Relaxed structures: CoCu3

In CoCu3, every Co atom was replaced by Ni, Ru or Pt. Each began in the structure of CoCu3, and the atoms and the lattice relaxed within its symmetry.

PtCu3 (P4/mmm), relaxed in PBEsol (GPAW):
{"group": "P4/mmm", "cell": {"a": 2.766, "c": 6.459}, "sites": [["Cu", "1b", 0, 0, 0.5], ["Cu", "2h", 0.5, 0.5, 0.2673], ["Pt", "1a", 0, 0, 0]]}

PtCu3 (P4/mmm), held on the lattice of CoCu3, relaxed in PBEsol (GPAW):
{"group": "P4/mmm", "cell": {"a": 2.473, "c": 7.314}, "sites": [["Cu", "1b", 0, 0, 0.5], ["Cu", "2h", 0.5, 0.5, 0.2646], ["Pt", "1a", 0, 0, 0]]}
